Orthorhombic La2ZnHg5Si2 from first principles

La2ZnHg5Si2 was modelled from LaZn3Si (I4mm) by replacing 83.3% of the Zn by Hg in an ordered pattern.

How was it computed?
The DFT code relaxed the cell in r2SCAN, with the DFT code's soft PAW datasets, plane waves to 500 eV, Gaussian smearing of 0.1 eV. A copy was also relaxed with the hybrid HSE06 and PBEsol.

Computing times, on virtual CPUs of a shared Intel Xeon server
Method | k-points | One run
r2SCAN | 6×5×6 | 3.9 min on 1 CPU
PBEsol | 6×5×6 | 2 min on 1 CPU
r2SCAN+SOC | 6×5×6 | 2.4 min on 4 CPUs
HSE06 | 6×5×6 | 1.9 min on 8 CPUs
One run is the wall time to compute the 10-atom cell from scratch, at fixed geometry with those k-points, plus any analysis of its bands, orbitals and charges, which differs between methods.

HSE06 tends to make a metal's bands too wide and its moments too large, so a GGA is often nearer to measurement. The density of states is a broadened average over interpolated bands, and can be 20% or more from the value at the Fermi level itself.

Where are the atoms?
The crystal is orthorhombic (Amm2). Its primitive cell in extended XYZ format, in Å:
10
Lattice="4.4676 4.4676 0 4.51 -4.51 0 -2.2338 -2.2338 -5.6532" pbc="T T T"
Si 0 0 -4.415
Si 4.489 -0.021 -4.608
Zn 2.255 -2.255 -1.308
Hg 2.234 2.234 -1.248
Hg 2.234 -4.43 -2.898
Hg 2.276 -0.08 -2.898
Hg 4.43 -2.234 -2.898
Hg 0.08 -2.276 -2.898
La 2.234 2.234 -5.613
La 4.489 -0.021 -0.047

What does the calculation predict?
Property | Method and value
Formation energy (eV/atom) | r2SCAN gives −0.345, HSE06 gives −0.375, PBEsol gives −0.387
Volume per atom (Å³) | r2SCAN gives 22.78, HSE06 gives 22.70, PBEsol gives 21.96
Bulk modulus (GPa) | PBEsol gives 79
Density of states within 0.4 eV of E_F (states/eV per atom) | r2SCAN gives 0.31, HSE06 gives 0.24, PBEsol gives 0.33

It has no band gap in r2SCAN. It has none in HSE06 either.

What is known of its stability?
At 0 K, r2SCAN finds no imaginary vibration at the zone centre, though the machine-learned potential SevenNet-0 finds a vibration that is very soft or unstable. Its r2SCAN energy of mixing from LaZn3Si and LaHg3Si in the I4mm structure is −9 meV/atom.